Magnetic moments of LuCo4B4 (P42/nmc)

The starting structure is Materials Project mp-1189538.

VASP relaxed the atoms and the lattice in PBE, with PBE PAW potentials (B, Co, Lu_3), a 520 eV cutoff, Gaussian smearing of 0.1 eV and 5×5×4 k-points along the computed cell's own vectors. The spins are collinear and spin–orbit coupling is left out, so no moment has an orbital part. An atom's moment is the part within a sphere round it, so the atoms' moments needn't add up to the cell's.

Computing times, on virtual CPUs of a shared Intel Xeon server
Method | k-points | Work | Runs | Total CPU time
PBE (VASP) | 5×5×4 | 1 cell of 18 atoms, relaxed | 4 | 47 min
A total includes any relaxation, mostly from another method's geometry, and further runs for band edges, spin states, other properties or references, whose cells and meshes can differ.

The PBE formation energy is against the pure elements, each relaxed by the same method, and has no fitted corrections. In a test on known compounds, such values lay typically 0.05 eV per atom from measured enthalpies, and over 0.18 in one case of ten. It doesn't show whether the crystal is stable against other compounds.

The crystal is tetragonal (P42/nmc). Its 18-atom cell in extended XYZ format, in Å:
18
Lattice="4.9766 0 0 0 4.9766 0 0 0 6.9134" pbc="T T T"
B 4.103 2.488 1.097
B 0.873 2.488 1.097
B 0 1.615 4.554
B 0 3.362 4.554
B 3.362 0 2.36
B 1.615 0 2.36
B 2.488 0.873 5.816
B 2.488 4.103 5.816
Co 1.263 2.488 5.965
Co 3.714 2.488 5.965
Co 0 3.751 2.509
Co 0 1.226 2.509
Co 1.226 0 4.405
Co 3.751 0 4.405
Co 2.488 3.714 0.948
Co 2.488 1.263 0.948
Lu 0 0 0
Lu 2.488 2.488 3.457

Spin moments in μB, in the same order of atoms:
PBE: 0.00 0.00 0.00 0.00 0.00 0.00 0.00 0.00 0.00 0.00 0.00 0.00 0.00 0.00 0.00 0.00 0.00 0.00

Property | Method and value
Net spin moment of the 18-atom cell | PBE gives 0.00 μB
Formation energy | PBE gives −0.528 eV/atom
Volume | PBE gives 9.51 Å³ per atom

In PBE the state given has no atom with a moment of 0.1 μB or more, and no gap or one of under 0.1 eV. Its spins started with sizes of 2.5 μB on Co. The crystal was first relaxed from a start with parallel spins, and two other patterns of signs were then tried at that geometry. Both ended with much the same moments as the first. An order that wasn't tried may lie lower. The relaxation kept the symmetry of the atoms and their starting spins. Any distortions of under 0.02 Å were then averaged out.